Ti4AuTl3 (P4/mmm)

Ti4AuTl3 was derived from Ti4AuIn3 (P4/mmm) by replacing In by Tl.

Method
r2SCAN: meta-GGA DFT (our DFT code), gave the structure
HSE06: hybrid DFT (our DFT code), at the r2SCAN geometry
PBEsol: plane-wave DFT (our DFT code), relaxed for itself
r2SCAN+SOC: meta-GGA DFT (our DFT code), relaxed for itself

Computing times, on virtual CPUs of a shared AMD EPYC server
Method | k-points | One run
r2SCAN (our DFT code) | 12×12×2 | 44 s on 1 CPU
r2SCAN (GPAW) | 12×12×2 | not given
PBEsol (our DFT code) | 12×12×2 | 39 s on 1 CPU
SCAN+rVV10 (VASP) | 12×12×2 | not given
r2SCAN+SOC (our DFT code) | 12×12×2 | 69 s on 2 CPUs
HSE06 (our DFT code) | 10×10×2 | 69 s on 4 CPUs
HISS+SOC (our DFT code) | 10×10×2 | 2.6 min on 16 CPUs
One run is the wall time to compute the 8-atom cell from scratch, at fixed geometry with those k-points, plus any analysis of its bands, orbitals and charges, which differs between methods.

HSE06 tends to make a metal's bands too wide and its moments too large, so a GGA is often nearer to measurement. The density of states is a broadened average over interpolated bands, and can be 20% or more from the value at the Fermi level itself.

Structure
The crystal is tetragonal, P4/mmm (No. 123), with a = 3.034 Å, c = 16.433 Å. Its sites are Ti 2g (0, 0, 0.1124), 2g (0, 0, 0.3714); Tl 1d (1/2, 1/2, 1/2), 2h (1/2, 1/2, 0.2423); Au 1c (1/2, 1/2, 0).

Stability
At 0 K, PBEsol finds no imaginary vibration at the zone centre, though the machine-learned potential SevenNet-l3i5 finds it unstable, with imaginary vibration in a supercell of 32 atoms (down to 28i cm⁻¹).

Properties
Formation energy (eV/atom): r2SCAN gives −0.046, PBEsol gives −0.075, r2SCAN+SOC gives −0.095
Volume per atom (Å³): r2SCAN gives 18.91, PBEsol gives 18.43, r2SCAN+SOC gives 18.74
Bulk modulus (GPa): PBEsol gives 114
Density of states at E_F (states/eV per atom): r2SCAN gives 0.83, HSE06 gives 0.64, PBEsol gives 0.89, r2SCAN+SOC gives 0.84
Shear modulus (GPa): PBEsol gives 51
Debye temperature from elasticity (K): PBEsol gives 268
Highest phonon at Γ (cm⁻¹): PBEsol gives 223

It has no band gap in r2SCAN, and the states at the Fermi level are mainly Ti d. It has none in HSE06 or HISS+SOC either. The machine-learned potential SevenNet-l3i5 disagrees on the shear modulus, giving 17 GPa.